Relaxed structures: ScO2

In ScO2, a fraction x of the Sc atoms was replaced by Nd. Every composition used one cell of 12 atoms with 4 of these sites, and the atoms and the lattice relaxed.

ScO2 (C2/m), relaxed in PBEsol (VASP):
{"group": "C2/m", "cell": {"a": 6.56, "b": 3.361, "c": 5.712, "beta": 95.76}, "sites": [["O", "4i", 0.0993, 0.5, 0.4546], ["O", "4i", 0.1425, 0, 0.8528], ["Sc", "4i", 0.1778, 0, 0.2252]]}

ScO2 (C2/m), relaxed in optPBE-vdW (VASP):
{"group": "C2/m", "cell": {"a": 6.634, "b": 3.399, "c": 5.81, "beta": 95.73}, "sites": [["O", "4i", 0.1004, 0.5, 0.4544], ["O", "4i", 0.1425, 0, 0.854], ["Sc", "4i", 0.1782, 0, 0.2251]]}

ScO2 (C2/m), relaxed in PBEsol+U (our DFT code):
{"group": "C2/m", "cell": {"a": 6.547, "b": 3.355, "c": 5.702, "beta": 95.78}, "sites": [["O", "4i", 0.0989, 0.5, 0.4547], ["O", "4i", 0.1425, 0, 0.8528], ["Sc", "4i", 0.1779, 0, 0.2251]]}

ScO2 (C2/m), relaxed in GAM (VASP):
{"group": "C2/m", "cell": {"a": 6.625, "b": 3.417, "c": 5.84, "beta": 95.6}, "sites": [["O", "4i", 0.0976, 0.5, 0.4565], ["O", "4i", 0.1435, 0, 0.8551], ["Sc", "4i", 0.1781, 0, 0.2253]]}

NdSc3O8 (Cm), spin-polarized, relaxed in PBEsol+U (our DFT code):
{"group": "Cm", "cell": {"a": 12.888, "b": 3.528, "c": 6.582, "beta": 114.05}, "sites": [["Nd", "2a", 0.3823, 0.5, 0.0719], ["O", "2a", 0.0767, 0.5, 0.7233], ["O", "2a", 0.0805, 0, 0.2236], ["O", "2a", 0.2098, 0.5, 0.1232], ["O", "2a", 0.226, 0, 0.6202], ["O", "2a", 0.2612, 0, 0.859], ["O", "2a", 0.2745, 0.5, 0.3656], ["O", "2a", 0.4297, 0.5, 0.7637], ["O", "2a", 0.4386, 0, 0.3126], ["Sc", "2a", 0.1091, 0, 0.9291], ["Sc", "2a", 0.1185, 0.5, 0.4363], ["Sc", "2a", 0.393, 0, 0.5715]]}

NdSc3O8 (Cm), spin-polarized, relaxed in GAM (VASP):
{"group": "Cm", "cell": {"a": 13.22, "b": 3.575, "c": 6.697, "beta": 113.67}, "sites": [["Nd", "2a", 0.3802, 0.5, 0.0747], ["O", "2a", 0.0773, 0.5, 0.7255], ["O", "2a", 0.0784, 0, 0.2214], ["O", "2a", 0.2124, 0.5, 0.127], ["O", "2a", 0.2272, 0, 0.622], ["O", "2a", 0.2608, 0, 0.8534], ["O", "2a", 0.2715, 0.5, 0.3618], ["O", "2a", 0.4316, 0.5, 0.7613], ["O", "2a", 0.44, 0, 0.3167], ["Sc", "2a", 0.1081, 0, 0.9271], ["Sc", "2a", 0.1175, 0.5, 0.4344], ["Sc", "2a", 0.3951, 0, 0.5748]]}

NdScO4 (Cm), spin-polarized, relaxed in PBEsol (our DFT code) (doubtful):
{"group": "Cm", "cell": {"a": 6.464, "b": 3.721, "c": 6.089, "beta": 97.6}, "sites": [["Nd", "2a", 0.1995, 0, 0.2334], ["O", "2a", 0.0807, 0.5, 0.4545], ["O", "2a", 0.1454, 0, 0.834], ["O", "2a", 0.3518, 0.5, 0.1157], ["O", "2a", 0.4064, 0, 0.589], ["Sc", "2a", 0.3162, 0.5, 0.7733]]}

NdScO4 (Cm), spin-polarized, relaxed in r2SCAN (our DFT code):
{"group": "Cm", "cell": {"a": 6.532, "b": 3.755, "c": 6.132, "beta": 97.81}, "sites": [["Nd", "2a", 0.2007, 0, 0.2307], ["O", "2a", 0.0819, 0.5, 0.4587], ["O", "2a", 0.1433, 0, 0.8348], ["O", "2a", 0.3518, 0.5, 0.1153], ["O", "2a", 0.4068, 0, 0.5885], ["Sc", "2a", 0.3155, 0.5, 0.772]]}

NdO2 (C2/m), spin-polarized, relaxed in r2SCAN (our DFT code):
{"group": "C2/m", "cell": {"a": 6.635, "b": 4.036, "c": 6.489, "beta": 98.02}, "sites": [["Nd", "4i", 0.2018, 0, 0.2309], ["O", "4i", 0.075, 0.5, 0.4253], ["O", "4i", 0.1531, 0, 0.861]]}
